NiZnGe6N6 (Fm-3m)

NiZnGe6N6 was derived from PtZnC6N6 (Fm-3m) by replacing Pt by Ni, then replacing C by Ge.

Method
HSE06: hybrid DFT (VASP), gave the structure
r2SCAN: meta-GGA DFT (VASP), relaxed for itself
PET-OMat-S: machine-learned potential, relaxed for itself

Computing times, on virtual CPUs of a shared Intel Xeon server
Method | k-points | One run
HSE06 (VASP) | 2×2×2 | 6 min on 16 CPUs
r2SCAN (VASP) | 4×4×4 | 4.9 min on 8 CPUs
OFR2 (VASP) | 4×4×4 | 39 min on 4 CPUs
B3PW91 (VASP) | 2×2×2 | 3.9 min on 12 CPUs
PET-OMat-S | n/a | under 1 s on 1 CPU
One run is the wall time to compute the 14-atom cell from scratch, at fixed geometry with those k-points, plus any analysis of its bands, orbitals and charges, which differs between methods. Semilocal runs correct the energies, forces and stresses of HSE06 (VASP) for a coarse k-mesh, and a single run's time leaves them out.

A machine-learned potential finds that this structure, once disturbed, distorts and gains at least 910 meV per atom. The properties listed below are for a state with no moment on Ni. The HSE06 k-mesh is coarse, which can put its gap about 0.05 eV off.

Structure
data_NiZnGe6N6
_symmetry_space_group_name_H-M 'Fm-3m'
_symmetry_Int_Tables_number 225
_cell_length_a 12.071
_cell_length_b 12.071
_cell_length_c 12.071
_cell_angle_alpha 90
_cell_angle_beta 90
_cell_angle_gamma 90
loop_
_atom_site_label
_atom_site_fract_x
_atom_site_fract_y
_atom_site_fract_z
Ge1 0 0 0.3091
N1 0 0 0.1751
Zn1 0 0 0
Ni1 0 0 0.5

Zn has 6 N at 2.11 Å; Ni has 6 Ge at 2.30 Å.

Properties
Property | HSE06 | r2SCAN | PET-OMat-S
Band gap (eV) | 0.93 | 0.31 | n/a
Formation energy (eV/atom) | 1.354 | 1.251 | 1.164
Volume per atom (Å³) | 31.41 | 31.02 | 31.93
Bulk modulus (GPa) | n/a | n/a | 29
Harmonic-mean electron mass (m_e) | 0.446 | 0.421 | n/a
Harmonic-mean hole mass (m_e) | 1.03 | n/a | n/a

In HSE06 the valence edge is mainly N p. The hybrid B3PW91 in the program VASP disagrees on the band gap, giving 1.27 eV.

Stability
At 0 K, PET-OMat-S finds it unstable, with imaginary vibration at the zone centre (down to 74i cm⁻¹). In HSE06 it is unstable against its elements.